Relaxed structures: Au3NbTe4

Biaxial strain was applied to Au3NbTe4 in the (110) plane. Positive strain is tensile. Indices refer to the conventional cell of the ordered crystal (P-43m). The atoms and the rest of the lattice relaxed, so that the only stress is the imposed one.

Au3NbTe4 (P-43m), relaxed in TM (VASP):
{"group": "P-43m", "cell": {"a": 6.166}, "sites": [["Au", "3c", 0, 0.5, 0.5], ["Nb", "1b", 0.5, 0.5, 0.5], ["Te", "4e", 0.2439, 0.2439, 0.2439]]}

Au3NbTe4 (P-43m), -1% biaxial strain in the (110) plane, relaxed in r2SCAN (our DFT code):
{"group": "Cmm2", "cell": {"a": 8.79, "b": 8.946, "c": 6.216}, "sites": [["Au", "2b", 0, 0.5, 0.999], ["Au", "4c", 0.25, 0.25, 0.5027], ["Nb", "2b", 0, 0.5, 0.4992], ["Te", "4d", 0.2464, 0, 0.7508], ["Te", "4e", 0, 0.251, 0.2475]]}

Au3NbTe4 (P-43m), -1% biaxial strain in the (110) plane, relaxed in PBEsol (our DFT code):
{"group": "Cmm2", "cell": {"a": 8.671, "b": 8.824, "c": 6.132}, "sites": [["Au", "2b", 0, 0.5, 0.9987], ["Au", "4c", 0.25, 0.25, 0.5027], ["Nb", "2b", 0, 0.5, 0.4994], ["Te", "4d", 0.243, 0, 0.754], ["Te", "4e", 0, 0.2479, 0.2442]]}

Au3NbTe4 (P-43m), -1% biaxial strain in the (110) plane, relaxed in TM (VASP):
{"group": "Cmm2", "cell": {"a": 8.632, "b": 8.792, "c": 6.103}, "sites": [["Au", "2b", 0, 0.5, 0.999], ["Au", "4c", 0.25, 0.25, 0.5031], ["Nb", "2b", 0, 0.5, 0.4989], ["Te", "4d", 0.2404, 0, 0.7566], ["Te", "4e", 0, 0.2451, 0.2413]]}

Au3NbTe4 (P-43m), -2% biaxial strain in the (110) plane, relaxed in r2SCAN (our DFT code):
{"group": "Cmm2", "cell": {"a": 8.701, "b": 9.014, "c": 6.153}, "sites": [["Au", "2b", 0, 0.5, 0.998], ["Au", "4c", 0.25, 0.25, 0.5055], ["Nb", "2b", 0, 0.5, 0.4984], ["Te", "4d", 0.2429, 0, 0.7514], ["Te", "4e", 0, 0.2521, 0.245]]}

Au3NbTe4 (P-43m), -2% biaxial strain in the (110) plane, relaxed in PBEsol (our DFT code):
{"group": "Cmm2", "cell": {"a": 8.584, "b": 8.891, "c": 6.07}, "sites": [["Au", "2b", 0, 0.5, 0.9979], ["Au", "4c", 0.25, 0.25, 0.5055], ["Nb", "2b", 0, 0.5, 0.4985], ["Te", "4d", 0.2393, 0, 0.7547], ["Te", "4e", 0, 0.2489, 0.2416]]}

Au3NbTe4 (P-43m), -2% biaxial strain in the (110) plane, relaxed in TM (VASP):
{"group": "Cmm2", "cell": {"a": 8.544, "b": 8.866, "c": 6.042}, "sites": [["Au", "2b", 0, 0.5, 0.998], ["Au", "4c", 0.25, 0.25, 0.5064], ["Nb", "2b", 0, 0.5, 0.4978], ["Te", "4d", 0.2368, 0, 0.757], ["Te", "4e", 0, 0.2462, 0.2387]]}

Au3NbTe4 (P-43m), -3% biaxial strain in the (110) plane, relaxed in r2SCAN (our DFT code):
{"group": "Cmm2", "cell": {"a": 8.613, "b": 9.084, "c": 6.09}, "sites": [["Au", "2b", 0, 0.5, 0.9971], ["Au", "4c", 0.25, 0.25, 0.5084], ["Nb", "2b", 0, 0.5, 0.4974], ["Te", "4d", 0.2394, 0, 0.7518], ["Te", "4e", 0, 0.2532, 0.2425]]}

Au3NbTe4 (P-43m), -3% biaxial strain in the (110) plane, relaxed in PBEsol (our DFT code):
{"group": "Cmm2", "cell": {"a": 8.496, "b": 8.959, "c": 6.008}, "sites": [["Au", "2b", 0, 0.5, 0.9969], ["Au", "4c", 0.25, 0.25, 0.5085], ["Nb", "2b", 0, 0.5, 0.4976], ["Te", "4d", 0.2356, 0, 0.7553], ["Te", "4e", 0, 0.2499, 0.2389]]}

Au3NbTe4 (P-43m), -3% biaxial strain in the (110) plane, relaxed in TM (VASP):
{"group": "Cmm2", "cell": {"a": 8.457, "b": 8.942, "c": 5.98}, "sites": [["Au", "2b", 0, 0.5, 0.997], ["Au", "4c", 0.25, 0.25, 0.5099], ["Nb", "2b", 0, 0.5, 0.4966], ["Te", "4d", 0.2333, 0, 0.7573], ["Te", "4e", 0, 0.2474, 0.236]]}

Au3NbTe4 (P-43m), -3% biaxial strain in the (110) plane, other dimensions held, relaxed in r2SCAN (our DFT code):
{"group": "Cmm2", "cell": {"a": 8.613, "b": 8.879, "c": 6.09}, "sites": [["Au", "2b", 0, 0.5, 0.9984], ["Au", "4c", 0.25, 0.25, 0.505], ["Nb", "2b", 0, 0.5, 0.4983], ["Te", "4d", 0.2397, 0, 0.7553], ["Te", "4e", 0, 0.2475, 0.2414]]}

Au3NbTe4 (P-43m), -3% biaxial strain in the (110) plane, other dimensions held, relaxed in PBEsol (our DFT code):
{"group": "Cmm2", "cell": {"a": 8.496, "b": 8.759, "c": 6.008}, "sites": [["Au", "2b", 0, 0.5, 0.9983], ["Au", "4c", 0.25, 0.25, 0.505], ["Nb", "2b", 0, 0.5, 0.4984], ["Te", "4d", 0.2358, 0, 0.759], ["Te", "4e", 0, 0.244, 0.2376]]}

Au3NbTe4 (P-43m), -3% biaxial strain in the (110) plane, other dimensions held, relaxed in TM (VASP):
{"group": "Cmm2", "cell": {"a": 8.457, "b": 8.719, "c": 5.98}, "sites": [["Au", "2b", 0, 0.5, 0.9986], ["Au", "4c", 0.25, 0.25, 0.5055], ["Nb", "2b", 0, 0.5, 0.4979], ["Te", "4d", 0.2334, 0, 0.7615], ["Te", "4e", 0, 0.2409, 0.2347]]}
